Relaxed structures: MgCd3SeTe3

In MgCd3SeTe3, a fraction x of the Cd atoms was replaced by Hg. Every composition used one cell of 8 atoms with 3 of these sites, and the atoms and the lattice relaxed.

MgCd3SeTe3 (Cm), relaxed in PBEsol (our DFT code):
{"group": "Cm", "cell": {"a": 16.663, "b": 4.516, "c": 7.781, "beta": 117.82}, "sites": [["Cd", "2a", 0.0078, 0, 0.3459], ["Cd", "2a", 0.2427, 0.5, 0.4187], ["Cd", "2a", 0.2505, 0, 0.9052], ["Mg", "2a", 0.499, 0, 0.8298], ["Se", "2a", 0.1884, 0, 0.5215], ["Te", "2a", 0.1866, 0.5, 0.0167], ["Te", "2a", 0.4338, 0.5, 0.6036], ["Te", "2a", 0.4412, 0, 0.1085]]}

MgCd3SeTe3 (Cm), relaxed in AM05 (VASP):
{"group": "Cm", "cell": {"a": 16.742, "b": 4.537, "c": 7.824, "beta": 117.86}, "sites": [["Cd", "2a", 0.0075, 0, 0.3447], ["Cd", "2a", 0.2433, 0.5, 0.4194], ["Cd", "2a", 0.2501, 0, 0.9054], ["Mg", "2a", 0.499, 0, 0.8299], ["Se", "2a", 0.1883, 0, 0.5218], ["Te", "2a", 0.1865, 0.5, 0.0173], ["Te", "2a", 0.4344, 0.5, 0.6039], ["Te", "2a", 0.4409, 0, 0.1076]]}

MgCd3SeTe3 (Cm), relaxed in r2SCAN-L (VASP):
{"group": "Cm", "cell": {"a": 16.81, "b": 4.56, "c": 7.854, "beta": 117.84}, "sites": [["Cd", "2a", 0.0082, 0, 0.6702], ["Cd", "2a", 0.2436, 0.5, 0.0685], ["Cd", "2a", 0.2502, 0, 0.5947], ["Mg", "2a", 0.4978, 0, 0.1665], ["Se", "2a", 0.1891, 0, 0.8565], ["Te", "2a", 0.1841, 0.5, 0.3539], ["Te", "2a", 0.4356, 0.5, 0.2632], ["Te", "2a", 0.4414, 0, 0.7763]]}

MgCd2HgSeTe3 (Cm), relaxed in PBEsol (our DFT code):
{"group": "Cm", "cell": {"a": 16.687, "b": 4.525, "c": 7.772, "beta": 117.71}, "sites": [["Cd", "2a", 0.2423, 0.5, 0.42], ["Cd", "2a", 0.2505, 0, 0.9039], ["Hg", "2a", 0.0054, 0, 0.3443], ["Mg", "2a", 0.0014, 0.5, 0.8303], ["Se", "2a", 0.1879, 0, 0.5208], ["Te", "2a", 0.1882, 0.5, 0.0184], ["Te", "2a", 0.4334, 0.5, 0.6064], ["Te", "2a", 0.4409, 0, 0.1059]]}

MgCd2HgSeTe3 (Cm), relaxed in AM05 (VASP):
{"group": "Cm", "cell": {"a": 16.769, "b": 4.546, "c": 7.816, "beta": 117.74}, "sites": [["Cd", "2a", 0.2432, 0.5, 0.4207], ["Cd", "2a", 0.2498, 0, 0.9039], ["Hg", "2a", 0.0052, 0, 0.3429], ["Mg", "2a", 0.0011, 0.5, 0.8307], ["Se", "2a", 0.1881, 0, 0.521], ["Te", "2a", 0.1878, 0.5, 0.0188], ["Te", "2a", 0.4343, 0.5, 0.6067], ["Te", "2a", 0.4405, 0, 0.1054]]}

MgCd2HgSeTe3 (Cm), relaxed in r2SCAN-L (VASP):
{"group": "Cm", "cell": {"a": 16.876, "b": 4.57, "c": 7.86, "beta": 117.75}, "sites": [["Cd", "2a", 0.2425, 0.5, 0.4215], ["Cd", "2a", 0.2504, 0, 0.9046], ["Hg", "2a", 0.0039, 0, 0.3434], ["Mg", "2a", 0.0024, 0.5, 0.8289], ["Se", "2a", 0.1883, 0, 0.5218], ["Te", "2a", 0.1869, 0.5, 0.0184], ["Te", "2a", 0.4347, 0.5, 0.6115], ["Te", "2a", 0.441, 0, 0.0999]]}

MgCdHg2SeTe3 (Cm), relaxed in PBEsol (our DFT code):
{"group": "Cm", "cell": {"a": 16.69, "b": 4.529, "c": 7.78, "beta": 117.6}, "sites": [["Cd", "2a", 0.2414, 0.5, 0.4201], ["Hg", "2a", 0.0064, 0, 0.3442], ["Hg", "2a", 0.2525, 0, 0.9108], ["Mg", "2a", 0.4999, 0, 0.8251], ["Se", "2a", 0.1882, 0, 0.5224], ["Te", "2a", 0.1868, 0.5, 0.0186], ["Te", "2a", 0.4324, 0.5, 0.6027], ["Te", "2a", 0.4423, 0, 0.1061]]}

MgCdHg2SeTe3 (Cm), relaxed in r2SCAN-L (VASP):
{"group": "Cm", "cell": {"a": 16.91, "b": 4.58, "c": 7.88, "beta": 117.67}, "sites": [["Cd", "2a", 0.2422, 0.5, 0.42], ["Hg", "2a", 0.0067, 0, 0.3454], ["Hg", "2a", 0.2523, 0, 0.9119], ["Mg", "2a", 0.4992, 0, 0.8244], ["Se", "2a", 0.1893, 0, 0.5215], ["Te", "2a", 0.1839, 0.5, 0.0168], ["Te", "2a", 0.4339, 0.5, 0.6076], ["Te", "2a", 0.4425, 0, 0.1024]]}

MgHg3SeTe3 (Cm), relaxed in PBEsol (our DFT code):
{"group": "Cm", "cell": {"a": 16.727, "b": 4.539, "c": 7.794, "beta": 117.72}, "sites": [["Hg", "2a", 0.0067, 0, 0.3472], ["Hg", "2a", 0.2418, 0.5, 0.4151], ["Hg", "2a", 0.2526, 0, 0.9085], ["Mg", "2a", 0.4991, 0, 0.8285], ["Se", "2a", 0.188, 0, 0.5216], ["Te", "2a", 0.1865, 0.5, 0.0146], ["Te", "2a", 0.4333, 0.5, 0.6055], ["Te", "2a", 0.442, 0, 0.1091]]}

MgHg3SeTe3 (Cm), relaxed in AM05 (VASP):
{"group": "Cm", "cell": {"a": 16.813, "b": 4.563, "c": 7.841, "beta": 117.76}, "sites": [["Hg", "2a", 0.0065, 0, 0.3448], ["Hg", "2a", 0.2433, 0.5, 0.4169], ["Hg", "2a", 0.2513, 0, 0.9081], ["Mg", "2a", 0.4989, 0, 0.8291], ["Se", "2a", 0.188, 0, 0.5216], ["Te", "2a", 0.1863, 0.5, 0.0159], ["Te", "2a", 0.4345, 0.5, 0.6059], ["Te", "2a", 0.4411, 0, 0.1078]]}

MgHg3SeTe3 (Cm), relaxed in r2SCAN-L (VASP):
{"group": "Cm", "cell": {"a": 16.958, "b": 4.604, "c": 7.902, "beta": 117.77}, "sites": [["Hg", "2a", 0.0074, 0, 0.6655], ["Hg", "2a", 0.2432, 0.5, 0.0733], ["Hg", "2a", 0.2521, 0, 0.5961], ["Mg", "2a", 0.4977, 0, 0.1661], ["Se", "2a", 0.1889, 0, 0.8573], ["Te", "2a", 0.183, 0.5, 0.3558], ["Te", "2a", 0.4357, 0.5, 0.2591], ["Te", "2a", 0.442, 0, 0.7768]]}
